Computed properties of Sr2Zn3 (Cmce)

The starting structure is a calculated one from the Alexandria database (agm003288045).

Method
Structure relaxed by r2SCAN in the program VASP. Also run on that structure: the hybrid HSE06 (VASP). Relaxed separately: PBEsol (VASP) and the machine-learned potential PET-MAD-S 1.6.

Computing times, on virtual CPUs of a shared Intel Xeon server
Method | k-points | One run
r2SCAN (VASP) | 7×7×4 | not given
r2SCAN (GPAW) | 7×7×4 | 13 min on 8 CPUs
PBEsol (VASP) | 7×7×4 | not given
r2SCAN-L (VASP) | 7×7×4 | not given
HSE06 (VASP) | 6×6×4 | not given
sX-LDA (VASP) | 6×6×4 | not given
PET-MAD-S 1.6 | n/a | under 1 s on 1 CPU
One run is the wall time to compute the 10-atom cell from scratch, at fixed geometry with those k-points, plus any analysis of its bands, orbitals and charges, which differs between methods. HSE06 (VASP) takes its exact exchange from every second k-point along each axis. sX-LDA (VASP) takes its exact exchange from every second k-point along each axis.

HSE06 tends to make a metal's bands too wide and its moments too large, so a GGA is often nearer to measurement. The density of states is a broadened average over interpolated bands, and can be 20% or more from the value at the Fermi level itself.

Structure
data_Sr2Zn3
_symmetry_space_group_name_H-M 'Cmce'
_symmetry_Int_Tables_number 64
_cell_length_a 5.602
_cell_length_b 10.94
_cell_length_c 8.433
_cell_angle_alpha 90
_cell_angle_beta 90
_cell_angle_gamma 90
loop_
_atom_site_label
_atom_site_fract_x
_atom_site_fract_y
_atom_site_fract_z
Zn1 0 0 0
Zn2 0.25 0.0815 0.25
Sr1 0 0.336 0.0972

Properties
Property | r2SCAN | HSE06 | PBEsol | PET-MAD-S 1.6
Formation energy (eV/atom) | −0.200 | n/a | −0.171 | −0.201
Volume per atom (Å³) | 25.84 | n/a | 24.99 | 25.90
Bulk modulus (GPa) | n/a | n/a | 36 | 34
Density of states at E_F (states/eV per atom) | 0.58 | 0.39 | 0.63 | n/a
Shear modulus (GPa) | n/a | n/a | 17 | 14
Debye temperature from elasticity (K) | n/a | n/a | 210 | 196
Highest phonon at Γ (cm⁻¹) | n/a | n/a | 168 | 152

It has no band gap in r2SCAN, and the states at the Fermi level are mainly Zn p and Sr d. It has none in HSE06 or sX-LDA either.

Stability
At 0 K, PBEsol finds no imaginary vibration at the zone centre.